Relaxed structures: LaNi7O12

Hydrostatic pressure was applied to LaNi7O12. The atoms and the lattice relaxed at each pressure.

LaNi7O12 (Im-3), at 3 GPa, spin-polarized, relaxed in r2SCAN (VASP):
{"group": "Im-3", "cell": {"a": 7.177}, "sites": [["La", "2a", 0, 0, 0], ["Ni", "6b", 0, 0, 0.5], ["Ni", "8c", 0.25, 0.25, 0.25], ["O", "24g", 0, 0.3133, 0.1787]]}

LaNi7O12 (Im-3), at 3 GPa, spin-polarized, relaxed in PBEsol (Quantum ESPRESSO) (doubtful):
{"group": "Im-3", "cell": {"a": 7.123}, "sites": [["La", "2a", 0, 0, 0], ["Ni", "6b", 0, 0, 0.5], ["Ni", "8c", 0.25, 0.25, 0.25], ["O", "24g", 0, 0.3126, 0.1754]]}

LaNi7O12 (Im-3), at 6 GPa, spin-polarized, relaxed in r2SCAN (VASP):
{"group": "Im-3", "cell": {"a": 7.148}, "sites": [["La", "2a", 0, 0, 0], ["Ni", "6b", 0, 0, 0.5], ["Ni", "8c", 0.25, 0.25, 0.25], ["O", "24g", 0, 0.3134, 0.1792]]}

LaNi7O12 (Im-3), at 6 GPa, spin-polarized, relaxed in PBEsol (Quantum ESPRESSO) (doubtful):
{"group": "Im-3", "cell": {"a": 7.094}, "sites": [["La", "2a", 0, 0, 0], ["Ni", "6b", 0, 0, 0.5], ["Ni", "8c", 0.25, 0.25, 0.25], ["O", "24g", 0, 0.3126, 0.1758]]}

LaNi7O12 (Im-3), at 9 GPa, spin-polarized, relaxed in r2SCAN (VASP):
{"group": "Im-3", "cell": {"a": 7.12}, "sites": [["La", "2a", 0, 0, 0], ["Ni", "6b", 0, 0, 0.5], ["Ni", "8c", 0.25, 0.25, 0.25], ["O", "24g", 0, 0.3135, 0.1795]]}

LaNi7O12 (Im-3), at 9 GPa, spin-polarized, relaxed in PBEsol (Quantum ESPRESSO) (doubtful):
{"group": "Im-3", "cell": {"a": 7.067}, "sites": [["La", "2a", 0, 0, 0], ["Ni", "6b", 0, 0, 0.5], ["Ni", "8c", 0.25, 0.25, 0.25], ["O", "24g", 0, 0.3126, 0.1762]]}
